Relaxed structures: Mg3CdZn4O8

A uniaxial stress strained Mg3CdZn4O8 along [001]. Positive strain is tensile. Indices refer to the conventional cell of the ordered crystal (Pm). The atoms and the rest of the lattice relaxed, so that the only stress is the imposed one.

Mg3CdZn4O8 (Pm), relaxed in PBEsol (VASP):
{"group": "Pm", "cell": {"a": 5.66, "b": 3.265, "c": 10.871, "beta": 99.99}, "sites": [["Cd", "1a", 0.7511, 0, 0.2541], ["Mg", "1a", 0.249, 0, 0.7487], ["Mg", "1b", 0.0048, 0.5, 0.5072], ["Mg", "1b", 0.7515, 0.5, 0.7492], ["O", "1a", 0.0827, 0, 0.1815], ["O", "1a", 0.3104, 0, 0.9314], ["O", "1a", 0.5625, 0, 0.6904], ["O", "1a", 0.82, 0, 0.4571], ["O", "1b", 0.0654, 0.5, 0.6907], ["O", "1b", 0.3105, 0.5, 0.4381], ["O", "1b", 0.5325, 0.5, 0.1725], ["O", "1b", 0.8136, 0.5, 0.9355], ["Zn", "1a", 0.0037, 0, 0.9971], ["Zn", "1a", 0.4982, 0, 0.5048], ["Zn", "1b", 0.249, 0.5, 0.2507], ["Zn", "1b", 0.495, 0.5, 0.9912]]}

Mg3CdZn4O8 (Pm), -2% uniaxial strain along [001], relaxed in PBEsol (VASP):
{"group": "Pm", "cell": {"a": 5.714, "b": 3.267, "c": 10.654, "beta": 99.08}, "sites": [["Cd", "1a", 0.7481, 0, 0.2513], ["Mg", "1a", 0.2484, 0, 0.7472], ["Mg", "1b", 0.005, 0.5, 0.5056], ["Mg", "1b", 0.7514, 0.5, 0.7487], ["O", "1a", 0.0833, 0, 0.1831], ["O", "1a", 0.3103, 0, 0.9323], ["O", "1a", 0.564, 0, 0.6921], ["O", "1a", 0.8219, 0, 0.4575], ["O", "1b", 0.066, 0.5, 0.6914], ["O", "1b", 0.3136, 0.5, 0.4401], ["O", "1b", 0.5313, 0.5, 0.1734], ["O", "1b", 0.814, 0.5, 0.9374], ["Zn", "1a", 0.0026, 0, 0.9961], ["Zn", "1a", 0.4999, 0, 0.504], ["Zn", "1b", 0.2472, 0.5, 0.2505], ["Zn", "1b", 0.493, 0.5, 0.9893]]}

Mg3CdZn4O8 (Pm), -1% uniaxial strain along [001], relaxed in PBEsol (VASP):
{"group": "Pm", "cell": {"a": 5.687, "b": 3.266, "c": 10.762, "beta": 99.54}, "sites": [["Cd", "1a", 0.7497, 0, 0.2528], ["Mg", "1a", 0.2487, 0, 0.748], ["Mg", "1b", 0.0048, 0.5, 0.5064], ["Mg", "1b", 0.7514, 0.5, 0.7489], ["O", "1a", 0.0831, 0, 0.1822], ["O", "1a", 0.3105, 0, 0.9318], ["O", "1a", 0.5632, 0, 0.6912], ["O", "1a", 0.8208, 0, 0.4573], ["O", "1b", 0.0657, 0.5, 0.691], ["O", "1b", 0.3119, 0.5, 0.4391], ["O", "1b", 0.532, 0.5, 0.173], ["O", "1b", 0.8139, 0.5, 0.9364], ["Zn", "1a", 0.0032, 0, 0.9966], ["Zn", "1a", 0.4989, 0, 0.5044], ["Zn", "1b", 0.2481, 0.5, 0.2506], ["Zn", "1b", 0.4941, 0.5, 0.9903]]}

Mg3CdZn4O8 (Pm), +1% uniaxial strain along [001], relaxed in PBEsol (VASP):
{"group": "Pm", "cell": {"a": 5.633, "b": 3.264, "c": 10.98, "beta": 100.5}, "sites": [["Cd", "1a", 0.7524, 0, 0.2554], ["Mg", "1a", 0.2495, 0, 0.7494], ["Mg", "1b", 0.005, 0.5, 0.508], ["Mg", "1b", 0.7517, 0.5, 0.7494], ["O", "1a", 0.0822, 0, 0.1807], ["O", "1a", 0.3102, 0, 0.931], ["O", "1a", 0.5618, 0, 0.6896], ["O", "1a", 0.8192, 0, 0.4568], ["O", "1b", 0.0652, 0.5, 0.6904], ["O", "1b", 0.3091, 0.5, 0.4372], ["O", "1b", 0.5329, 0.5, 0.1721], ["O", "1b", 0.8132, 0.5, 0.9346], ["Zn", "1a", 0.0042, 0, 0.9976], ["Zn", "1a", 0.4976, 0, 0.5051], ["Zn", "1b", 0.2498, 0.5, 0.2507], ["Zn", "1b", 0.4959, 0.5, 0.9921]]}

Mg3CdZn4O8 (Pm), +2% uniaxial strain along [001], relaxed in PBEsol (VASP):
{"group": "Pm", "cell": {"a": 5.605, "b": 3.265, "c": 11.089, "beta": 101.08}, "sites": [["Cd", "1a", 0.7542, 0, 0.2567], ["Mg", "1a", 0.2501, 0, 0.7501], ["Mg", "1b", 0.0054, 0.5, 0.5088], ["Mg", "1b", 0.7519, 0.5, 0.7495], ["O", "1a", 0.0817, 0, 0.18], ["O", "1a", 0.3097, 0, 0.9307], ["O", "1a", 0.561, 0, 0.6887], ["O", "1a", 0.8186, 0, 0.4567], ["O", "1b", 0.0651, 0.5, 0.6902], ["O", "1b", 0.3076, 0.5, 0.4362], ["O", "1b", 0.5334, 0.5, 0.1718], ["O", "1b", 0.8124, 0.5, 0.9338], ["Zn", "1a", 0.0043, 0, 0.9979], ["Zn", "1a", 0.4972, 0, 0.5053], ["Zn", "1b", 0.2507, 0.5, 0.2506], ["Zn", "1b", 0.4966, 0.5, 0.993]]}

Mg3CdZn4O8 (Pm), +2% uniaxial strain along [001], other dimensions held, relaxed in PBEsol (VASP):
{"group": "Pm", "cell": {"a": 5.663, "b": 3.265, "c": 11.088, "beta": 100.19}, "sites": [["Cd", "1a", 0.7527, 0, 0.256], ["Mg", "1a", 0.2497, 0, 0.7498], ["Mg", "1b", 0.0054, 0.5, 0.5084], ["Mg", "1b", 0.7517, 0.5, 0.7496], ["O", "1a", 0.0816, 0, 0.1804], ["O", "1a", 0.3099, 0, 0.9309], ["O", "1a", 0.5613, 0, 0.689], ["O", "1a", 0.819, 0, 0.4562], ["O", "1b", 0.0649, 0.5, 0.69], ["O", "1b", 0.3091, 0.5, 0.4366], ["O", "1b", 0.5335, 0.5, 0.172], ["O", "1b", 0.8126, 0.5, 0.9343], ["Zn", "1a", 0.0042, 0, 0.998], ["Zn", "1a", 0.4981, 0, 0.5053], ["Zn", "1b", 0.2503, 0.5, 0.2505], ["Zn", "1b", 0.496, 0.5, 0.9929]]}
